SnHf2N4 (Imma)

This crystal was modelled from SnGe2N4 (Imma; itself made from Ge3N4 by substitution) by replacing Ge by Hf.

Structure relaxed by PBE in the program Quantum ESPRESSO. Also run on that structure: the hybrid PBE0@PBE (GPAW). Relaxed separately: the machine-learned potential PET-MAD-S 1.6.

Computing times, on virtual CPUs of a shared server
Method | k-points | One run
PBE (Quantum ESPRESSO) | 6×6×6 | not given
GLLB-SC (GPAW) | 6×6×6 | 5.1 min on 6 CPUs
PBE0@PBE (GPAW) | 3×3×3 | 13 min on 4 CPUs
PET-MAD-S 1.6 | n/a | under 1 s on 1 CPU
One run is the wall time to compute the 14-atom cell from scratch, at fixed geometry with those k-points, plus any analysis of its bands, orbitals and charges, which differs between methods.

The PBE0@PBE k-mesh misses a band edge, which was reached by a step of 0.11 eV along the PBE bands.

The crystal is orthorhombic (Imma). Its primitive cell in POSCAR format:
SnHf2N4
1.0
-3.2386 3.1975 4.5943
3.2386 -3.1975 4.5943
3.2386 3.1975 -4.5943
N Hf Sn
8 4 2
Direct
0.2416 0.7255 0.4839
0.2318 0.7475 0.9843
0.7584 0.7423 0.9839
0.7633 0.7475 0.5157
0.2416 0.2577 0.0161
0.2367 0.2525 0.4843
0.7584 0.2745 0.5161
0.7682 0.2525 0.0157
0 0.5 0.5
0 0 0
0.6254 0.8754 0.25
0.3746 0.1246 0.75
0 0.5 0
0.5 0.5 0.5

Sn has 6 N at 2.20 to 2.28 Å.

Property | Method and value
Band gap (eV) | PBE gives 1.47, PBE0@PBE gives 3.22
Formation energy (eV/atom) | PBE gives −0.940, PET-MAD-S 1.6 gives −1.199
Volume per atom (Å³) | PBE gives 13.59, PET-MAD-S 1.6 gives 13.12
Bulk modulus (GPa) | PET-MAD-S 1.6 gives 201
Harmonic-mean electron mass (m_e) | PBE gives 0.297
Harmonic-mean hole mass (m_e) | PBE gives 0.59

In PBE the gap is indirect; the valence edge is mainly N p; the conduction edge is mainly Hf d and Sn s.

At 0 K, PET-MAD-S 1.6 finds no imaginary vibration at the zone centre.